Relaxed structures: TaTi3Si4

In TaTi3Si4, one Si atom in 16 (site 2 of 2) was replaced by Ge or Sb. All runs used one cell of 32 atoms, in which the atoms and the lattice relaxed.

Ge substituting for Si (site 2 of 2) in TaTi3Si4 (Pmmm), 1 in 16, relaxed in PBEsol (VASP):
{"group": "Fmm2", "cell": {"a": 8.655, "b": 14.289, "c": 15.084}, "sites": [["Ge", "4a", 0, 0, 0.7277], ["Si", "4a", 0, 0, 0.2268], ["Si", "4a", 0, 0, 0.4733], ["Si", "4a", 0, 0, 0.971], ["Si", "8c", 0, 0.2492, 0.2269], ["Si", "8c", 0, 0.2499, 0.472], ["Si", "16e", 0.2414, 0.126, 0.225], ["Si", "16e", 0.2494, 0.1248, 0.4742], ["Ta", "8c", 0, 0.1246, 0.0976], ["Ta", "8c", 0, 0.1267, 0.5989], ["Ti", "8b", 0.25, 0.25, 0.0997], ["Ti", "8b", 0.25, 0.25, 0.3495], ["Ti", "8c", 0, 0.1247, 0.3513], ["Ti", "8c", 0, 0.1265, 0.8506], ["Ti", "8d", 0.2487, 0, 0.3493], ["Ti", "8d", 0.2497, 0, 0.6002]]}

Sb substituting for Si (site 2 of 2) in TaTi3Si4 (Pmmm), 1 in 16, relaxed in PBEsol (VASP):
{"group": "Fmm2", "cell": {"a": 8.86, "b": 14.251, "c": 15.114}, "sites": [["Sb", "4a", 0, 0, 0.7285], ["Si", "4a", 0, 0, 0.2267], ["Si", "4a", 0, 0, 0.4726], ["Si", "4a", 0, 0, 0.9709], ["Si", "8c", 0, 0.2494, 0.7265], ["Si", "8c", 0, 0.25, 0.4717], ["Si", "16e", 0.2246, 0.1257, 0.2251], ["Si", "16e", 0.2497, 0.1263, 0.4745], ["Ta", "8c", 0, 0.1246, 0.0944], ["Ta", "8c", 0, 0.1292, 0.5931], ["Ti", "8b", 0.25, 0.25, 0.1026], ["Ti", "8b", 0.25, 0.25, 0.3469], ["Ti", "8c", 0, 0.125, 0.3543], ["Ti", "8c", 0, 0.1292, 0.8566], ["Ti", "8d", 0.2457, 0, 0.3493], ["Ti", "8d", 0.2492, 0, 0.1002]]}
